In4Ga3P6Sb (R3m)

This crystal was built from In4Ga3As6Sb (R3m; itself made from InAs by substitution) by replacing As by P.

How was it computed?
Our DFT code relaxed the cell in r2SCAN, with our DFT code's soft PAW datasets, plane waves to 500 eV, Gaussian smearing of 0.1 eV. That geometry also served for the hybrid HSE06 (our DFT code). A copy was also relaxed with PBEsol (our DFT code).

Computing times, on virtual CPUs of a shared AMD EPYC server
Method | k-points | One run
r2SCAN (our DFT code) | 7×7×7 | 2.3 min on 2 CPUs
r2SCAN (VASP) | 7×7×7 | not given
PBEsol (our DFT code) | 7×7×7 | 3.2 min on 1 CPU
r2SCAN+SOC (our DFT code) | 7×7×7 | 2.1 min on 6 CPUs
HISS+SOC (our DFT code) | 4×4×4 | 3.6 min on 16 CPUs
HSE06 (our DFT code) | 7×7×7 | 80 s on 16 CPUs
One run is the wall time to compute the 14-atom cell from scratch, at fixed geometry with those k-points, plus any analysis of its bands, orbitals and charges, which differs between methods.

Spin-orbit coupling is left out of the properties listed below, though the crystal holds Sb. The formation energy's elemental references include orthorhombic P.

Where are the atoms?
The crystal is trigonal (R3m). Its primitive cell in extended XYZ format, in Å:
14
Lattice="2.055 3.5593 0 -2.055 3.5593 0 0 -2.3729 23.5472" pbc="T T T"
Ga 0 0 12.687
Ga 0 2.373 9.041
Ga 0 0 2.539
P 0 0 0.179
P 0 0 20.291
P 0 2.373 16.848
P 0 4.746 13.389
P 0 2.373 6.695
P 0 4.746 3.241
In 0 0 22.84
In 0 2.373 19.398
In 0 4.746 15.954
In 0 4.746 5.804
Sb 0 0 10.038

In has 4 P at 2.53 to 2.56 Å.

What does the calculation predict?
Property | r2SCAN | HSE06 | PBEsol
Band gap (eV) | 0.03 | 0.32 | 0.00
Formation energy (eV/atom) | −0.353 | n/a | −0.214
Volume per atom (Å³) | 24.60 | n/a | 24.31
Harmonic-mean electron mass (m_e) | n/a | 0.091 | n/a
Harmonic-mean hole mass (m_e) | n/a | 0.20 | n/a

The r2SCAN gap is so narrow that the bands may be crossed or inverted. The tight-binding model GFN1-xTB has no result, as it failed a test of convergence.

What is known of its stability?
At 0 K, the machine-learned potential SevenNet-l3i5 finds no imaginary vibration in a supercell of 56 atoms.